InGaSTe (R3m)

The starting structure is that of GaS (R-3m), with 1/2 of the S replaced by Te and 1/2 of the Ga replaced by In in one ordered arrangement.

r2SCAN+D3(BJ): meta-GGA DFT (VASP), gave the structure
HSE06+D3(BJ): hybrid DFT (VASP), at the r2SCAN+D3(BJ) geometry
rev-vdW-DF2: plane-wave DFT (VASP), relaxed for itself
TM: meta-GGA DFT (VASP), at the r2SCAN+D3(BJ) geometry

Computing times, on virtual CPUs of a shared Intel Xeon server
Method | k-points | One run
r2SCAN+D3(BJ) (VASP) | 11×11×11 | not given
r2SCAN+D3(BJ) (GPAW) | 11×11×11 | 7.8 min on 8 CPUs
rev-vdW-DF2 (VASP) | 11×11×11 | not given
TM (VASP) | 11×11×11 | not given
r2SCAN+rVV10 (VASP) | 11×11×11 | not given
HSE06+D3(BJ) (VASP) | 6×6×6 | not given
HSE12 (VASP) | 6×6×6 | not given
One run is the wall time to compute the 4-atom cell from scratch, at fixed geometry with those k-points, plus any analysis of its bands, orbitals and charges, which differs between methods.

Spin-orbit coupling is left out of the properties listed below, though the crystal holds Te. The formation energy's elemental references include the S8 molecule. TM is Tao and Mo's meta-GGA, which comes from an expansion of the density matrix. TM typically makes a semiconductor's gap 1.0 eV too narrow.

The crystal is trigonal (R3m). Its primitive cell in extended XYZ format, in Å:
4
Lattice="-3.9849 0 0 1.9925 -3.4511 0 1.9925 1.1504 8.2768" pbc="T T T"
S 0 0 5.819
Ga 0 0 1.257
In 0 -2.301 6.928
Te 0 -2.301 2.549

Property | r2SCAN+D3(BJ) | HSE06+D3(BJ) | rev-vdW-DF2 | TM
Band gap (eV) | 1.02 | 1.36 | 0.45 | 0.83
Formation energy (eV/atom) | −0.565 | n/a | −0.447 | n/a
Volume per atom (Å³) | 28.46 | n/a | 28.81 | n/a
Harmonic-mean electron mass (m_e) | 0.152 | n/a | 0.105 | 0.144
Harmonic-mean hole mass (m_e) | 0.31 | n/a | 0.23 | 0.30
Highest TO phonon at Γ (cm⁻¹) | n/a | n/a | 260 | n/a

In r2SCAN+D3(BJ) the gap is direct; the valence edge is mainly S p and Te p.

At 0 K, rev-vdW-DF2 finds no imaginary vibration at the zone centre.